Relaxed structures: Ga2PAs

One point defect at a time was put into Ga2PAs: P vacancy; P-on-As antisite. The perfect cell has 32 atoms. Its lattice was held, and the atoms relaxed.

A neutral P vacancy in Ga2PAs (P-4m2), 32-atom cell, spin-polarized, relaxed in PBE (VASP):
31
Lattice="5.6257 0 5.6257 -5.6257 0 5.6257 0 -11.2429 -5.6257" pbc="T T T"
Ga -2.856 -11.201 -2.736
Ga -0.37 -8.607 -2.447
As 1.44 -9.819 -1.385
P -1.511 -6.914 -1.306
Ga -0.081 -11.201 0.039
Ga 2.814 -8.267 -0.005
Ga 0.059 -5.599 -0.048
Ga -3.173 -7.761 0.356
As -1.545 -9.638 1.332
As 1.464 -1.52 1.344
As 4.194 -9.819 1.369
P 1.397 -6.973 1.412
P -1.375 -4.259 1.351
Ga -2.743 -5.81 2.624
Ga 2.857 -5.599 2.75
Ga 0.002 -8.415 2.807
Ga 0.025 -2.92 2.783
P -4.146 -4.373 4.085
P -1.368 -7.015 4.176
P 1.457 -4.258 4.183
As -1.385 -1.461 4.193
As 4.254 -1.439 4.179
As 1.476 -9.638 4.353
Ga -2.735 -3.026 5.543
Ga 0.183 -5.809 5.551
Ga 2.831 -2.87 5.603
Ga -5.546 -0.002 5.588
P -1.277 -4.373 6.955
As 1.39 -1.413 7.044
Ga 0.026 -2.96 8.408
Ga -2.78 -0.001 8.354
